Relaxed structures: Cs4BiTaF12

In Cs4BiTaF12, every F atom was replaced by H, Cl or Br. Each began in the structure of Cs4BiTaF12, and the atoms and the lattice relaxed within its symmetry.

Cs4BiTaF12 (P-3m1), relaxed in PBE (Quantum ESPRESSO):
{"group": "P-3m1", "cell": {"a": 6.73, "c": 11.043}, "sites": [["Bi", "1b", 0, 0, 0.5], ["Cs", "2d", "1/3", "2/3", 0.3967], ["Cs", "2d", "1/3", "2/3", 0.8033], ["F", "6i", 0.1357, 0.2714, 0.0988], ["F", "6i", 0.1652, 0.3304, 0.6124], ["Ta", "1a", 0, 0, 0]]}
